Relaxed structures: Ca3FeN3

Films of Ca3FeN3 were cut with (001), (010) or (110) faces. Each has the bulk's composition, and bare surfaces. Indices refer to the conventional cell of the ordered crystal (Cmcm). The in-plane lattice was held at the bulk's, and all atoms relaxed.

The (001) surface of Ca3FeN3 (Cmcm), 12.4 Å film, spin-polarized, relaxed in r2SCAN:
35
Lattice="6.5676 0.0783 0 -1.072 6.48 0 0 0 22.9092" pbc="T T F"
N 2.686 1.194 6.504
Fe 4.249 2.021 6.503
Ca 0.629 2.57 6.503
N 4.79 3.705 6.504
Ca 3.076 5.489 6.503
Ca -0.283 5.819 6.45
N 5.596 0.892 6.557
N 0.655 2.814 8.943
Fe 1.27 4.518 8.945
N 2.84 5.421 8.943
N -0.112 5.675 8.912
Ca 5.739 0.773 8.983
Ca 2.473 1.067 8.962
Ca 4.878 3.936 8.962
N 5.613 0.878 11.455
N 2.668 1.128 11.455
Fe 4.233 2.034 11.455
Ca 0.623 2.605 11.455
N 4.852 3.734 11.455
Ca 3.04 5.489 11.455
Ca -0.241 5.783 11.455
Ca 5.739 0.773 13.927
Ca 2.473 1.067 13.947
Ca 4.878 3.936 13.947
N 0.655 2.814 13.967
Fe 1.27 4.518 13.964
N 2.84 5.421 13.967
N -0.112 5.675 13.997
N 5.596 0.892 16.352
N 2.686 1.194 16.406
Fe 4.249 2.021 16.406
Ca 0.629 2.57 16.406
N 4.79 3.705 16.406
Ca 3.076 5.489 16.406
Ca -0.283 5.819 16.459

The (010) surface of Ca3FeN3 (Cmcm), 9.9 Å film, spin-polarized, relaxed in r2SCAN:
28
Lattice="4.9911 0 0 0 8.5565 0 0 0 20.7682" pbc="T T F"
Ca 3.743 0 6.324
N 1.248 0 6.67
Ca 1.248 2.31 6.714
Ca 1.248 6.247 6.714
N 3.743 2.544 6.754
N 3.743 6.012 6.754
Fe 3.743 4.278 7.306
Fe 1.248 0 8.472
N 1.248 1.709 9.071
N 3.743 4.278 9.113
N 1.248 6.848 9.071
Ca 3.743 1.882 9.17
Ca 3.743 6.674 9.17
Ca 1.248 4.278 9.324
Ca 3.743 4.278 11.444
Ca 1.248 1.882 11.598
Ca 1.248 6.674 11.598
N 3.743 1.709 11.697
N 1.248 4.278 11.655
N 3.743 6.848 11.697
Fe 3.743 0 12.296
Fe 1.248 4.278 13.463
N 1.248 2.544 14.015
N 1.248 6.012 14.015
N 3.743 0 14.099
Ca 3.743 2.31 14.054
Ca 3.743 6.247 14.054
Ca 1.248 0 14.444

The (010) surface of Ca3FeN3 (Cmcm), 9.9 Å film, spin-polarized, relaxed in PBEsol:
28
Lattice="4.9546 0 0 0 8.3304 0 0 0 20.7682" pbc="T T F"
Ca 3.716 0 6.295
N 1.239 0 6.653
Ca 1.239 2.287 6.718
Ca 1.239 6.044 6.718
N 3.716 2.534 6.752
N 3.716 5.796 6.752
Fe 3.716 4.165 7.385
Fe 1.239 0 8.456
N 1.239 1.697 9.066
N 3.716 4.165 9.135
N 1.239 6.634 9.066
Ca 3.716 1.79 9.205
Ca 3.716 6.54 9.205
Ca 1.239 4.165 9.307
Ca 3.716 4.165 11.461
Ca 1.239 1.79 11.563
N 1.239 4.165 11.633
Ca 1.239 6.54 11.563
N 3.716 1.697 11.702
N 3.716 6.634 11.702
Fe 3.716 0 12.312
Fe 1.239 4.165 13.383
N 1.239 2.534 14.016
N 1.239 5.796 14.016
N 3.716 0 14.115
Ca 3.716 2.287 14.051
Ca 3.716 6.044 14.051
Ca 1.239 0 14.473

The (110) surface of Ca3FeN3 (Cmcm), 12.8 Å film, spin-polarized, relaxed in r2SCAN:
28
Lattice="4.9911 0 0 0 6.5676 0 0 0 24.3742" pbc="T T F"
Ca 3.743 5.815 6.377
N 1.248 5.434 6.602
Ca 3.743 2.44 7.186
N 1.248 2.612 7.385
Fe 1.248 4.238 7.805
Ca 1.248 0.505 8.303
N 3.743 0.515 8.456
N 1.248 4.827 9.454
Ca 3.743 4.851 9.598
Fe 3.743 1.186 10.2
N 3.743 2.783 11.038
Ca 1.248 2.973 11.114
N 3.743 6.379 11.387
Ca 1.248 6.26 11.517
Ca 3.743 4.577 12.858
N 1.248 4.458 12.987
Ca 3.743 1.296 13.261
N 1.248 1.486 13.337
Fe 1.248 3.083 14.175
Ca 1.248 5.986 14.776
N 3.743 6.009 14.92
N 1.248 3.754 15.918
Ca 3.743 3.765 16.071
Fe 3.743 0.031 16.57
N 3.743 1.657 16.989
Ca 1.248 1.83 17.188
N 3.743 5.403 17.772
Ca 1.248 5.022 17.997

The (110) surface of Ca3FeN3 (Cmcm), 12.8 Å film, spin-polarized, relaxed in PBEsol:
28
Lattice="4.9546 0 0 0 6.485 0 0 0 24.3742" pbc="T T F"
Ca 3.716 5.768 6.48
N 1.239 5.429 6.673
Ca 3.716 2.444 7.28
N 1.239 2.585 7.403
Fe 1.239 4.208 7.843
Ca 1.239 0.534 8.4
N 3.716 0.533 8.548
N 1.239 4.77 9.504
Ca 3.716 4.79 9.623
Fe 3.716 1.161 10.261
N 3.716 2.729 11.034
Ca 1.239 2.932 11.089
N 3.716 6.3 11.41
Ca 1.239 6.19 11.513
Ca 3.716 4.51 12.861
N 1.239 4.4 12.964
Ca 3.716 1.284 13.285
N 1.239 1.487 13.341
Fe 1.239 3.055 14.113
Ca 1.239 5.91 14.751
N 3.716 5.931 14.87
N 1.239 3.683 15.827
Ca 3.716 3.682 15.974
Fe 3.716 0.008 16.531
N 3.716 1.631 16.972
Ca 1.239 1.772 17.094
N 3.716 5.272 17.701
Ca 1.239 4.933 17.894
